Relaxed structures: Ba3Zn2Ge2

In Ba3Zn2Ge2, a fraction x of the Zn atoms was replaced by In. Every composition used one cell of 14 atoms with 4 of these sites, and the atoms and the lattice relaxed.

Ba3Zn2Ge2 (Immm), relaxed in r2SCAN:
{"group": "Immm", "cell": {"a": 4.438, "b": 4.95, "c": 19.751}, "sites": [["Ba", "2a", 0, 0, 0], ["Ba", "4j", 0, 0.5, 0.3157], ["Ge", "4j", 0, 0.5, 0.1328], ["Zn", "4i", 0, 0, 0.4338]]}

Ba6Zn3InGe4 (C2), relaxed in PBEsol:
{"group": "C2", "cell": {"a": 6.607, "b": 19.703, "c": 6.605, "beta": 96.28}, "sites": [["Ba", "2a", 0, 0.0018, 0], ["Ba", "2b", 0, 0.5016, 0.5], ["Ba", "4c", 0.2472, 0.3133, 0.7519], ["Ba", "4c", 0.2476, 0.6849, 0.7509], ["Ge", "4c", 0.2422, 0.3627, 0.2419], ["Ge", "4c", 0.2479, 0.6332, 0.2484], ["In", "2b", 0, 0.9366, 0.5], ["Zn", "2a", 0, 0.4344, 0], ["Zn", "2a", 0, 0.5652, 0], ["Zn", "2b", 0, 0.0722, 0.5]]}

Ba3ZnInGe2 (C2/c), relaxed in PBEsol:
{"group": "C2/c", "cell": {"a": 6.644, "b": 20.082, "c": 6.644, "beta": 96.57}, "sites": [["Ba", "4e", 0, 0.25, 0.75], ["Ba", "8f", 0.2486, 0.4356, 0.0017], ["Ge", "8f", 0.2439, 0.3875, 0.4932], ["In", "4e", 0, 0.1871, 0.25], ["Zn", "4e", 0, 0.3203, 0.25]]}

Ba6ZnIn3Ge4 (C2), relaxed in PBEsol:
{"group": "C2", "cell": {"a": 6.683, "b": 20.438, "c": 6.682, "beta": 96.64}, "sites": [["Ba", "2a", 0, 0.002, 0], ["Ba", "2b", 0, 0.5021, 0.5], ["Ba", "4c", 0.2462, 0.1851, 0.2528], ["Ba", "4c", 0.248, 0.8132, 0.2509], ["Ge", "4c", 0.241, 0.1378, 0.7408], ["Ge", "4c", 0.2467, 0.8582, 0.7474], ["In", "2a", 0, 0.4318, 0], ["In", "2a", 0, 0.5684, 0], ["In", "2b", 0, 0.9381, 0.5], ["Zn", "2b", 0, 0.0689, 0.5]]}

Ba3In2Ge2 (Immm), relaxed in PBEsol:
{"group": "Immm", "cell": {"a": 4.464, "b": 5.041, "c": 20.635}, "sites": [["Ba", "2a", 0, 0, 0], ["Ba", "4j", 0, 0.5, 0.3135], ["Ge", "4j", 0, 0.5, 0.1429], ["In", "4i", 0, 0, 0.4321]]}
